Relaxed structures: V3Rh5

In V3Rh5, a fraction x of the Rh atoms was replaced by Pt. Every composition used one cell of 8 atoms with 5 of these sites, and the atoms and the lattice relaxed.

V3Rh5 (Amm2), relaxed in r2SCAN (VASP):
{"group": "Amm2", "cell": {"a": 4.296, "b": 5.403, "c": 9.286}, "sites": [["Rh", "2b", 0.5, 0, 0.8334], ["Rh", "4d", 0, 0.2493, 0.2584], ["Rh", "4e", 0.5, 0.2497, 0.0782], ["V", "2a", 0, 0, 0.5051], ["V", "2a", 0, 0, 0.9987], ["V", "2b", 0.5, 0, 0.326]]}

V3Rh5 (Amm2), relaxed in PBEsol (VASP):
{"group": "Amm2", "cell": {"a": 4.272, "b": 5.367, "c": 9.223}, "sites": [["Rh", "2b", 0.5, 0, 0.8332], ["Rh", "4d", 0, 0.2495, 0.2577], ["Rh", "4e", 0.5, 0.2499, 0.0784], ["V", "2a", 0, 0, 0.5042], ["V", "2a", 0, 0, 0.9991], ["V", "2b", 0.5, 0, 0.3277]]}

V3PtRh4 (Amm2), relaxed in PBEsol (VASP):
{"group": "Amm2", "cell": {"a": 4.296, "b": 5.403, "c": 9.225}, "sites": [["Pt", "2b", 0.5, 0, 0.8324], ["Rh", "4d", 0, 0.247, 0.2565], ["Rh", "4e", 0.5, 0.2494, 0.5787], ["V", "2a", 0, 0, 0.0013], ["V", "2a", 0, 0, 0.5032], ["V", "2b", 0.5, 0, 0.3292]]}

V3Rh2Pt3 (Pm), relaxed in PBEsol (VASP):
{"group": "Pm", "cell": {"a": 5.374, "b": 4.333, "c": 5.418, "beta": 119.72}, "sites": [["Pt", "1a", 0.008, 0, 0.5107], ["Pt", "1b", 0.332, 0.5, 0.1632], ["Pt", "1b", 0.8278, 0.5, 0.1606], ["Rh", "1a", 0.5051, 0, 0.5141], ["Rh", "1b", 0.832, 0.5, 0.6704], ["V", "1a", 0.5014, 0, 0.0013], ["V", "1a", 0.994, 0, 0.9915], ["V", "1b", 0.3362, 0.5, 0.661]]}

V3RhPt4 (Amm2), relaxed in PBEsol (VASP):
{"group": "Amm2", "cell": {"a": 4.356, "b": 5.38, "c": 9.47}, "sites": [["Pt", "4d", 0, 0.2458, 0.2548], ["Pt", "4e", 0.5, 0.2479, 0.5805], ["Rh", "2b", 0.5, 0, 0.8366], ["V", "2a", 0, 0, 0.5014], ["V", "2a", 0, 0, 0.9967], ["V", "2b", 0.5, 0, 0.3311]]}

V3Pt5 (Amm2), relaxed in PBEsol (VASP):
{"group": "Amm2", "cell": {"a": 4.39, "b": 5.41, "c": 9.489}, "sites": [["Pt", "2b", 0.5, 0, 0.8375], ["Pt", "4d", 0, 0.2429, 0.2542], ["Pt", "4e", 0.5, 0.2467, 0.58], ["V", "2a", 0, 0, 0.5027], ["V", "2a", 0, 0, 0.9988], ["V", "2b", 0.5, 0, 0.3291]]}
